Relaxed structures: Sb4S2TeSeI4

Shear strain was applied to Sb4S2TeSeI4 between [010] and [100]. The strain is the decrease of the right angle between them, in hundredths of a radian. Indices refer to the conventional cell of the ordered crystal (Pm). Only the atoms relaxed in the strained cells.

Sb4S2TeSeI4 (Pm), relaxed in PBE+D3(BJ) (VASP):
{"group": "Pm", "cell": {"a": 8.648, "b": 4.11, "c": 20.773, "beta": 90.04}, "sites": [["I", "1a", 0.2132, 0, 0.4082], ["I", "1a", 0.2217, 0, 0.9197], ["I", "1a", 0.7412, 0, 0.3332], ["I", "1a", 0.7592, 0, 0.8408], ["I", "1b", 0.2485, 0.5, 0.5883], ["I", "1b", 0.2521, 0.5, 0.0858], ["I", "1b", 0.7659, 0.5, 0.1644], ["I", "1b", 0.797, 0.5, 0.6639], ["S", "1a", 0.9033, 0, 0.0262], ["S", "1a", 0.9046, 0, 0.5177], ["S", "1b", 0.0878, 0.5, 0.2679], ["S", "1b", 0.1046, 0.5, 0.7759], ["Sb", "1a", 0.119, 0, 0.184], ["Sb", "1a", 0.1282, 0, 0.6918], ["Sb", "1a", 0.6291, 0, 0.0643], ["Sb", "1a", 0.6391, 0, 0.5669], ["Sb", "1b", 0.3588, 0.5, 0.3095], ["Sb", "1b", 0.3736, 0.5, 0.8221], ["Sb", "1b", 0.8725, 0.5, 0.4338], ["Sb", "1b", 0.8805, 0.5, 0.9421], ["Se", "1a", 0.4129, 0, 0.2217], ["Se", "1b", 0.583, 0.5, 0.9753], ["Te", "1a", 0.4481, 0, 0.7251], ["Te", "1b", 0.556, 0.5, 0.4715]]}

Sb4S2TeSeI4 (Pm), +1.2% shear strain between [010] and [100], relaxed in PBE+D3(BJ) (VASP):
24
Lattice="-4.1102 -0.0247 0 0.0519 8.6478 -0.0001 -0.0001 -0.0131 -20.7724" pbc="T T T"
Se -2 5.017 -20.258
Sb -2.028 7.59 -19.57
I 0.003 1.905 -19.104
I -4.057 6.532 -17.464
Sb -2.069 3.208 -17.077
S -2.051 0.882 -16.117
Te -0.011 3.867 -15.063
Sb -4.094 1.076 -14.371
I -2.014 6.872 -13.79
I -2.063 2.13 -12.221
Sb -4.052 5.495 -11.777
S 0.041 7.816 -10.755
Te -1.998 4.789 -9.795
Sb -2.023 7.527 -9.011
I -4.095 1.813 -8.479
I -4.058 6.38 -6.921
Sb -2.057 3.085 -6.43
S -2.039 0.742 -5.564
Se 0.002 3.567 -4.606
Sb -4.081 1.002 -3.822
I -2.011 6.608 -3.414
I -2.049 2.166 -1.782
Sb -4.05 5.415 -1.336
S 0.042 7.811 -0.544

Sb4S2TeSeI4 (Pm), +2.4% shear strain between [010] and [100], relaxed in PBE+D3(BJ) (VASP):
24
Lattice="-4.1102 -0.0493 0 0.1038 8.6478 -0.0001 -0.0002 -0.0131 -20.7724" pbc="T T T"
Se -1.944 5.005 -20.258
Sb -2 7.578 -19.57
I 0.005 1.904 -19.103
I -4.004 6.507 -17.463
Sb -2.083 3.195 -17.078
S -2.048 0.87 -16.117
Te -0.023 3.867 -15.064
Sb -4.077 1.052 -14.371
I -1.973 6.862 -13.789
I -2.071 2.118 -12.221
Sb -3.993 5.471 -11.778
S 0.082 7.816 -10.755
Te -1.942 4.776 -9.796
Sb -1.993 7.513 -9.012
I -4.08 1.786 -8.478
I -4.006 6.354 -6.921
Sb -2.058 3.072 -6.43
S -2.021 0.729 -5.563
Se 0.005 3.567 -4.606
Sb -4.051 0.978 -3.822
I -1.966 6.597 -3.414
I -2.043 2.154 -1.781
Sb -3.989 5.391 -1.336
S 0.084 7.812 -0.544

Sb4S2TeSeI4 (Pm), +3.6% shear strain between [010] and [100], relaxed in PBE+D3(BJ) (VASP):
24
Lattice="-4.1102 -0.074 0 0.1557 8.6478 -0.0001 -0.0002 -0.0131 -20.7724" pbc="T T T"
Se -1.887 4.992 -20.258
Sb -1.971 7.565 -19.57
I 0.004 1.9 -19.103
I -3.949 6.483 -17.462
Sb -2.103 3.182 -17.08
S -2.05 0.857 -16.118
Te -0.041 3.869 -15.066
Sb -4.068 1.03 -14.373
I -1.933 6.856 -13.787
I -2.085 2.107 -12.222
Sb -3.934 5.447 -11.779
S 0.125 7.816 -10.753
Te -1.884 4.761 -9.799
Sb -1.962 7.497 -9.012
I -4.063 1.758 -8.477
I -3.952 6.326 -6.921
Sb -2.055 3.058 -6.429
S -2.001 0.716 -5.562
Se 0.011 3.567 -4.606
Sb -4.015 0.954 -3.821
I -1.92 6.586 -3.414
I -2.035 2.143 -1.779
Sb -3.927 5.368 -1.335
S 0.128 7.813 -0.543
